Relaxed structures: Ga7P2As3Sb2

The amount of N in Ga7P2As3Sb2 was varied, by putting it in place of one P atom (site 1 of 2) in cells of 56 and 28 atoms. In each cell the atoms and the lattice relaxed.

Ga7P2As3Sb2 (R3m), relaxed in r2SCAN:
{"group": "R3m", "cell": {"a": 4.06, "c": 69.716}, "sites": [["As", "3a", 0, 0, 0.3207], ["As", "3a", 0, 0, 0.4665], ["As", "3a", 0, 0, 0.7531], ["Ga", "3a", 0, 0, 0.1446], ["Ga", "3a", 0, 0, 0.2857], ["Ga", "3a", 0, 0, 0.4312], ["Ga", "3a", 0, 0, 0.5664], ["Ga", "3a", 0, 0, 0.7181], ["Ga", "3a", 0, 0, 0.8555], ["Ga", "3a", 0, 0, 0.9989], ["P", "3a", 0, 0, 0.1786], ["P", "3a", 0, 0, 0.8895], ["Sb", "3a", 0, 0, 0.0368], ["Sb", "3a", 0, 0, 0.6044]]}

Ga7P2As3Sb2 (R3m), relaxed in PBEsol:
{"group": "R3m", "cell": {"a": 4.051, "c": 69.547}, "sites": [["As", "3a", 0, 0, 0.2467], ["As", "3a", 0, 0, 0.5333], ["As", "3a", 0, 0, 0.6794], ["Ga", "3a", 0, 0, 0.0012], ["Ga", "3a", 0, 0, 0.1446], ["Ga", "3a", 0, 0, 0.2817], ["Ga", "3a", 0, 0, 0.434], ["Ga", "3a", 0, 0, 0.5685], ["Ga", "3a", 0, 0, 0.7144], ["Ga", "3a", 0, 0, 0.8552], ["P", "3a", 0, 0, 0.1105], ["P", "3a", 0, 0, 0.8213], ["Sb", "3a", 0, 0, 0.3959], ["Sb", "3a", 0, 0, 0.9633]]}

Ga7P2As3Sb2 (R3m), relaxed in r2SCAN+rVV10:
{"group": "R3m", "cell": {"a": 4.044, "c": 69.464}, "sites": [["As", "3a", 0, 0, 0.3207], ["As", "3a", 0, 0, 0.4664], ["As", "3a", 0, 0, 0.7532], ["Ga", "3a", 0, 0, 0.1446], ["Ga", "3a", 0, 0, 0.2857], ["Ga", "3a", 0, 0, 0.4312], ["Ga", "3a", 0, 0, 0.5664], ["Ga", "3a", 0, 0, 0.7181], ["Ga", "3a", 0, 0, 0.8555], ["Ga", "3a", 0, 0, 0.9989], ["P", "3a", 0, 0, 0.1786], ["P", "3a", 0, 0, 0.8895], ["Sb", "3a", 0, 0, 0.0368], ["Sb", "3a", 0, 0, 0.6044]]}

Ga7P2As3Sb2 (R3m), relaxed in HSE06:
{"group": "R3m", "cell": {"a": 4.069, "c": 69.831}, "sites": [["As", "3a", 0, 0, 0.2469], ["As", "3a", 0, 0, 0.5335], ["As", "3a", 0, 0, 0.6793], ["Ga", "3a", 0, 0, 0.0011], ["Ga", "3a", 0, 0, 0.1445], ["Ga", "3a", 0, 0, 0.282], ["Ga", "3a", 0, 0, 0.4335], ["Ga", "3a", 0, 0, 0.5688], ["Ga", "3a", 0, 0, 0.7144], ["Ga", "3a", 0, 0, 0.8554], ["P", "3a", 0, 0, 0.1104], ["P", "3a", 0, 0, 0.8214], ["Sb", "3a", 0, 0, 0.3956], ["Sb", "3a", 0, 0, 0.9632]]}

Ga7P2As3Sb2 (R3m), relaxed in LC-ωPBE:
{"group": "R3m", "cell": {"a": 3.984, "c": 68.71}, "sites": [["As", "3a", 0, 0, 0.3208], ["As", "3a", 0, 0, 0.4663], ["As", "3a", 0, 0, 0.753], ["Ga", "3a", 0, 0, 0.1445], ["Ga", "3a", 0, 0, 0.2858], ["Ga", "3a", 0, 0, 0.4311], ["Ga", "3a", 0, 0, 0.5666], ["Ga", "3a", 0, 0, 0.718], ["Ga", "3a", 0, 0, 0.8555], ["Ga", "3a", 0, 0, 0.9989], ["P", "3a", 0, 0, 0.1785], ["P", "3a", 0, 0, 0.8896], ["Sb", "3a", 0, 0, 0.0367], ["Sb", "3a", 0, 0, 0.6045]]}

N substituting for P (site 1 of 2) in Ga7P2As3Sb2 (R3m), 12.5% N, relaxed in r2SCAN:
56
Lattice="-4.0396 6.9968 0 4.037 6.9953 -0.0002 4.0386 2.3317 -23.0961" pbc="T T T"
Ga 2.019 5.83 -22.973
Ga -0.009 9.324 -23.029
Ga 4.045 9.323 -23.029
Ga 2.017 12.835 -23.029
As 4.049 7.002 -22.193
As 2.018 10.494 -22.245
As 6.056 10.48 -22.193
As 4.025 13.998 -22.193
Ga 4.059 7.008 -19.751
Ga 2.017 10.494 -19.807
Ga 6.056 10.467 -19.751
Ga 4.014 14.004 -19.751
Sb 4.044 4.661 -18.762
Sb 2.018 8.168 -18.762
Sb 4.032 11.657 -18.762
Sb 6.057 8.161 -18.635
Ga 4.036 4.664 -16.122
Ga 2.018 8.16 -16.122
Ga 4.038 11.661 -16.122
Ga 6.056 8.161 -15.945
P 2.019 5.83 -15.409
P 0.047 9.356 -15.347
P 3.989 9.356 -15.347
P 2.017 12.77 -15.347
Ga 2.018 5.83 -13.027
Ga 0.22 9.456 -12.973
Ga 3.816 9.455 -12.973
Ga 2.017 12.571 -12.973
P 2.019 3.506 -12.376
P 0.006 6.992 -12.376
P 4.03 6.992 -12.377
N 2.017 10.494 -12.351
Ga 2.017 10.494 -10.345
Ga 2.018 3.511 -10.039
Ga 0.01 6.99 -10.039
Ga 4.025 6.988 -10.04
As -0.043 4.64 -9.317
As -2.021 8.162 -9.25
As 2.018 8.211 -9.317
As 0.041 11.635 -9.317
Ga -0.03 4.647 -6.865
Ga 2.018 8.196 -6.865
Ga 0.028 11.644 -6.865
Ga -2.02 8.163 -6.817
As 2.019 5.83 -6.118
As 0.002 9.33 -6.018
As 4.035 9.329 -6.018
As 2.018 12.823 -6.018
Ga 2.017 5.829 -3.673
Ga -0.008 2.335 -3.587
Ga -2.021 5.823 -3.587
Ga 0.005 9.332 -3.588
Sb 2.019 3.515 -2.575
Sb 0.014 6.988 -2.575
Sb 4.023 6.987 -2.575
Sb 2.018 10.494 -2.523

N substituting for P (site 1 of 2) in Ga7P2As3Sb2 (R3m), 12.5% N, relaxed in PBEsol:
56
Lattice="-4.0304 6.9809 0 4.0294 6.9803 -0.0008 4.032 2.3279 -23.0394" pbc="T T T"
Ga -0.009 9.303 -22.967
Ga 4.04 9.303 -22.968
Ga 2.016 12.81 -22.968
Ga 2.016 5.818 -22.9
As 2.016 10.472 -22.193
As 4.045 6.989 -22.131
As 6.046 10.456 -22.131
As 4.017 13.97 -22.131
Ga 2.016 10.472 -19.758
Ga 4.059 6.997 -19.693
Ga 6.046 10.439 -19.693
Ga 4.003 13.978 -19.693
Sb 4.037 4.651 -18.699
Sb 2.016 8.151 -18.699
Sb 4.025 11.632 -18.7
Sb 6.046 8.145 -18.55
Ga 4.028 4.656 -16.061
Ga 2.016 8.142 -16.061
Ga 4.034 11.637 -16.062
Ga 6.046 8.144 -15.857
P 2.016 5.818 -15.372
P 0.051 9.337 -15.312
P 3.981 9.337 -15.312
P 2.016 12.74 -15.312
Ga 2.016 5.818 -12.994
Ga 0.227 9.439 -12.944
Ga 3.804 9.439 -12.944
Ga 2.016 12.536 -12.944
P 2.016 3.494 -12.363
P 0.003 6.98 -12.363
P 4.028 6.98 -12.364
N 2.016 10.472 -12.331
Ga 2.015 10.471 -10.33
Ga 2.016 3.503 -10.028
Ga 0.011 6.975 -10.028
Ga 4.019 6.974 -10.029
As -0.044 4.629 -9.308
As 2.015 8.196 -9.309
As 0.045 11.609 -9.309
As -2.015 8.144 -9.24
Ga -0.031 4.636 -6.862
Ga 2.016 8.181 -6.862
Ga 0.032 11.617 -6.862
Ga -2.014 8.145 -6.81
As 2.016 5.818 -6.123
As 0.004 9.31 -6.011
As 4.028 9.31 -6.011
As 2.016 12.796 -6.011
Ga 2.014 5.817 -3.685
Ga -0.008 2.331 -3.585
Ga -2.015 5.808 -3.585
Ga 0.008 9.313 -3.585
Sb 2.015 3.511 -2.564
Sb 0.018 6.971 -2.564
Sb 4.011 6.97 -2.565
Sb 2.015 10.471 -2.503

N substituting for P (site 1 of 2) in Ga7P2As3Sb2 (R3m), 12.5% N, relaxed in LC-ωPBE:
56
Lattice="-3.9649 6.8674 0 3.9656 6.8678 0.0005 3.9641 2.2886 -22.7145" pbc="T T T"
Ga -0.009 9.152 -22.657
Ga 3.973 9.152 -22.657
Ga 1.982 12.599 -22.657
Ga 1.982 5.723 -22.595
As 1.982 10.301 -21.885
As 3.977 6.875 -21.832
As 5.947 10.286 -21.832
As 3.952 13.742 -21.832
Ga 1.981 10.301 -19.489
Ga 3.986 6.88 -19.431
Ga 5.947 10.275 -19.43
Ga 3.942 13.748 -19.43
Sb 3.969 4.575 -18.474
Sb 1.982 8.017 -18.474
Sb 3.959 11.442 -18.474
Sb 5.946 8.011 -18.34
Ga 3.959 4.581 -15.897
Ga 1.982 8.005 -15.897
Ga 3.971 11.449 -15.897
Ga 5.948 8.012 -15.721
P 1.982 5.723 -15.175
P 0.05 9.185 -15.122
P 3.915 9.185 -15.122
P 1.982 12.533 -15.122
Ga 1.982 5.723 -12.835
Ga 0.198 9.271 -12.8
Ga 3.767 9.271 -12.8
Ga 1.983 12.361 -12.8
P 1.982 3.442 -12.158
P 0.007 6.863 -12.158
P 3.957 6.863 -12.158
N 1.983 10.301 -12.155
Ga 1.983 10.301 -10.154
Ga 1.982 3.443 -9.844
Ga 0.008 6.862 -9.844
Ga 3.957 6.863 -9.843
As -0.043 4.553 -9.146
As -1.983 8.012 -9.07
As 1.983 8.062 -9.146
As 0.043 11.421 -9.146
Ga -0.03 4.561 -6.72
Ga -1.982 8.012 -6.666
Ga 1.983 8.047 -6.72
Ga 0.03 11.429 -6.72
As 1.982 5.723 -5.998
As 0.004 9.159 -5.895
As 3.962 9.159 -5.895
As 1.983 12.586 -5.895
Ga 1.983 5.723 -3.581
Ga -0.008 2.294 -3.495
Ga -1.982 5.713 -3.495
Ga 0.009 9.162 -3.495
Sb 1.983 3.449 -2.532
Sb 0.013 6.86 -2.532
Sb 3.952 6.86 -2.531
Sb 1.983 10.301 -2.471

N substituting for P (site 1 of 2) in Ga7P2As3Sb2 (R3m), 25% N, relaxed in r2SCAN:
28
Lattice="2.0227 -3.5035 0 1.9992 3.4899 -0.0019 -2.0286 -1.1712 45.9669" pbc="T T T"
Ga 0.023 0.013 0.25
As 2.036 1.175 1.059
Ga 2.037 1.176 3.501
Sb 2.052 -1.151 4.538
Ga 2.053 -1.15 7.19
P 0.039 0.022 7.891
Ga 0.167 0.097 10.253
N 1.942 1.121 10.733
Ga 1.973 1.139 12.666
As 1.981 -1.192 13.511
Ga 1.95 -1.21 15.944
As -0.058 -0.034 16.769
Ga -0.059 -0.034 19.193
Sb 1.961 1.132 20.26
Ga 1.965 1.135 22.899
As 1.978 -1.194 23.715
Ga 1.979 -1.193 26.153
Sb -0.029 -0.017 27.192
Ga -0.028 -0.016 29.836
P -0.016 -2.345 30.562
Ga -0.014 -2.343 32.931
P 1.997 -1.183 33.655
Ga 1.998 -1.182 36.02
As -0.012 -0.007 36.832
Ga -0.011 -0.006 39.285
As 0.002 -2.334 40.093
Ga 0 -2.336 42.533
Sb 2.015 -1.172 43.571

N substituting for P (site 1 of 2) in Ga7P2As3Sb2 (R3m), 25% N, relaxed in r2SCAN+rVV10:
28
Lattice="2.0131 -3.4868 0 1.9918 3.4745 -0.0011 -2.0111 -1.1611 45.8174" pbc="T T T"
Ga 0.026 0.015 0.249
As 2.029 1.172 1.056
Ga 2.03 1.172 3.489
Sb 2.045 -1.144 4.531
Ga 2.042 -1.145 7.175
P 0.036 0.021 7.869
Ga 0.147 0.085 10.228
N 1.947 1.124 10.692
Ga 1.975 1.14 12.624
As 1.981 -1.181 13.467
Ga 1.948 -1.2 15.89
As -0.052 -0.03 16.712
Ga -0.054 -0.031 19.127
Sb 1.956 1.129 20.197
Ga 1.96 1.131 22.825
As 1.972 -1.186 23.638
Ga 1.973 -1.186 26.066
Sb -0.026 -0.015 27.107
Ga -0.022 -0.013 29.741
P -0.012 -2.331 30.461
Ga -0.008 -2.329 32.824
P 1.995 -1.173 33.544
Ga 1.997 -1.172 35.902
As -0.004 -0.002 36.712
Ga -0.002 -0.001 39.156
As 0.01 -2.319 39.961
Ga 0.01 -2.319 42.39
Sb 2.017 -1.16 43.433
